Relaxed structures: Sr2CaPBi

In Sr2CaPBi, every Ca atom was replaced by Mg, Cd or Ba. Each began in the structure of Sr2CaPBi, and the atoms and the lattice relaxed within its symmetry.

Sr2CaPBi (P4/mmm), unstable to distortion according to a learned potential, relaxed in r2SCAN (VASP):
{"group": "P4/mmm", "cell": {"a": 5.761, "c": 5.429}, "sites": [["Bi", "1c", 0.5, 0.5, 0], ["Ca", "1a", 0, 0, 0], ["P", "1b", 0, 0, 0.5], ["Sr", "2e", 0, 0.5, 0.5]]}

Sr2CaPBi (P4/mmm), unstable to distortion according to a learned potential, relaxed in r2SCAN+rVV10 (VASP):
{"group": "P4/mmm", "cell": {"a": 5.74, "c": 5.414}, "sites": [["Bi", "1c", 0.5, 0.5, 0], ["Ca", "1a", 0, 0, 0], ["P", "1b", 0, 0, 0.5], ["Sr", "2e", 0, 0.5, 0.5]]}

Sr2CaPBi (P4/mmm), unstable to distortion according to a learned potential, relaxed in TM (VASP):
{"group": "P4/mmm", "cell": {"a": 5.72, "c": 5.4}, "sites": [["Bi", "1c", 0.5, 0.5, 0], ["Ca", "1a", 0, 0, 0], ["P", "1b", 0, 0, 0.5], ["Sr", "2e", 0, 0.5, 0.5]]}

Sr2CaPBi (P4/mmm), unstable to distortion according to a learned potential, relaxed in M06-SX (VASP):
{"group": "P4/mmm", "cell": {"a": 5.765, "c": 5.436}, "sites": [["Bi", "1c", 0.5, 0.5, 0], ["Ca", "1a", 0, 0, 0], ["P", "1b", 0, 0, 0.5], ["Sr", "2e", 0, 0.5, 0.5]]}

Sr2CaPBi (P4/mmm), unstable to distortion according to a learned potential, relaxed in AM05 (SIESTA):
{"group": "P4/mmm", "cell": {"a": 5.716, "c": 5.383}, "sites": [["Bi", "1c", 0.5, 0.5, 0], ["Ca", "1a", 0, 0, 0], ["P", "1b", 0, 0, 0.5], ["Sr", "2e", 0, 0.5, 0.5]]}

Sr2MgPBi (P4/mmm), unstable to distortion according to a learned potential, relaxed in PBEsol (VASP):
{"group": "P4/mmm", "cell": {"a": 5.751, "c": 4.824}, "sites": [["Bi", "1c", 0.5, 0.5, 0], ["Mg", "1a", 0, 0, 0], ["P", "1b", 0, 0, 0.5], ["Sr", "2e", 0, 0.5, 0.5]]}

Sr2MgPBi (P4/mmm), unstable to distortion according to a learned potential, relaxed in TM (VASP):
{"group": "P4/mmm", "cell": {"a": 5.781, "c": 4.806}, "sites": [["Bi", "1c", 0.5, 0.5, 0], ["Mg", "1a", 0, 0, 0], ["P", "1b", 0, 0, 0.5], ["Sr", "2e", 0, 0.5, 0.5]]}

Sr2MgPBi (P4/mmm), unstable to distortion according to a learned potential, relaxed in AM05 (SIESTA):
{"group": "P4/mmm", "cell": {"a": 5.763, "c": 4.874}, "sites": [["Bi", "1c", 0.5, 0.5, 0], ["Mg", "1a", 0, 0, 0], ["P", "1b", 0, 0, 0.5], ["Sr", "2e", 0, 0.5, 0.5]]}

Sr2CdPBi (P4/mmm), unstable to distortion according to a learned potential, relaxed in PBEsol (VASP):
{"group": "P4/mmm", "cell": {"a": 5.772, "c": 4.844}, "sites": [["Bi", "1c", 0.5, 0.5, 0], ["Cd", "1a", 0, 0, 0], ["P", "1b", 0, 0, 0.5], ["Sr", "2e", 0, 0.5, 0.5]]}

Sr2CdPBi (P4/mmm), unstable to distortion according to a learned potential, relaxed in TM (VASP):
{"group": "P4/mmm", "cell": {"a": 5.789, "c": 4.859}, "sites": [["Bi", "1c", 0.5, 0.5, 0], ["Cd", "1a", 0, 0, 0], ["P", "1b", 0, 0, 0.5], ["Sr", "2e", 0, 0.5, 0.5]]}

Sr2CdPBi (P4/mmm), unstable to distortion according to a learned potential, relaxed in AM05 (SIESTA):
{"group": "P4/mmm", "cell": {"a": 5.783, "c": 4.883}, "sites": [["Bi", "1c", 0.5, 0.5, 0], ["Cd", "1a", 0, 0, 0], ["P", "1b", 0, 0, 0.5], ["Sr", "2e", 0, 0.5, 0.5]]}

Sr2BaPBi (P4/mmm), unstable to distortion according to a learned potential, relaxed in PBEsol (VASP):
{"group": "P4/mmm", "cell": {"a": 5.71, "c": 6.015}, "sites": [["Ba", "1a", 0, 0, 0], ["Bi", "1c", 0.5, 0.5, 0], ["P", "1b", 0, 0, 0.5], ["Sr", "2e", 0, 0.5, 0.5]]}

Sr2BaPBi (P4/mmm), unstable to distortion according to a learned potential, relaxed in r2SCAN+rVV10 (VASP):
{"group": "P4/mmm", "cell": {"a": 5.755, "c": 6.069}, "sites": [["Ba", "1a", 0, 0, 0], ["Bi", "1c", 0.5, 0.5, 0], ["P", "1b", 0, 0, 0.5], ["Sr", "2e", 0, 0.5, 0.5]]}

Sr2BaPBi (P4/mmm), unstable to distortion according to a learned potential, relaxed in TM (VASP):
{"group": "P4/mmm", "cell": {"a": 5.738, "c": 6.046}, "sites": [["Ba", "1a", 0, 0, 0], ["Bi", "1c", 0.5, 0.5, 0], ["P", "1b", 0, 0, 0.5], ["Sr", "2e", 0, 0.5, 0.5]]}

Sr2BaPBi (P4/mmm), unstable to distortion according to a learned potential, relaxed in M06-SX (VASP):
{"group": "P4/mmm", "cell": {"a": 5.783, "c": 6.107}, "sites": [["Ba", "1a", 0, 0, 0], ["Bi", "1c", 0.5, 0.5, 0], ["P", "1b", 0, 0, 0.5], ["Sr", "2e", 0, 0.5, 0.5]]}

Sr2BaPBi (P4/mmm), unstable to distortion according to a learned potential, relaxed in AM05 (SIESTA):
{"group": "P4/mmm", "cell": {"a": 5.724, "c": 6.053}, "sites": [["Ba", "1a", 0, 0, 0], ["Bi", "1c", 0.5, 0.5, 0], ["P", "1b", 0, 0, 0.5], ["Sr", "2e", 0, 0.5, 0.5]]}
